Relaxed structures: Si2CO6

Hydrostatic pressure was applied to Si2CO6. The atoms and the lattice relaxed at each pressure.

Si2CO6 (C2), at 2.5 GPa, relaxed in PBEsol (VASP):
{"group": "C2", "cell": {"a": 7.484, "b": 4.793, "c": 5.051, "beta": 91.09}, "sites": [["C", "2a", 0, 0.5251, 0], ["O", "4c", 0.0344, 0.3583, 0.7822], ["O", "4c", 0.1464, 0.6933, 0.0556], ["O", "4c", 0.1834, 0.9499, 0.525], ["Si", "4c", 0.2265, 0.236, 0.6798]]}

Si2CO6 (C2), at 5 GPa, relaxed in PBEsol (VASP):
{"group": "C2", "cell": {"a": 7.416, "b": 4.737, "c": 5.021, "beta": 91.01}, "sites": [["C", "2a", 0, 0.5287, 0], ["O", "4c", 0.0315, 0.3602, 0.7799], ["O", "4c", 0.1481, 0.6981, 0.0515], ["O", "4c", 0.1812, 0.9431, 0.5292], ["Si", "4c", 0.2252, 0.2342, 0.6802]]}

Si2CO6 (C2), at 10 GPa, relaxed in PBEsol (VASP):
{"group": "C2", "cell": {"a": 7.298, "b": 4.641, "c": 4.97, "beta": 90.75}, "sites": [["C", "2a", 0, 0.5352, 0], ["O", "4c", 0.0268, 0.3636, 0.7762], ["O", "4c", 0.151, 0.7067, 0.0455], ["O", "4c", 0.1772, 0.9315, 0.5357], ["Si", "4c", 0.2233, 0.2306, 0.6809]]}
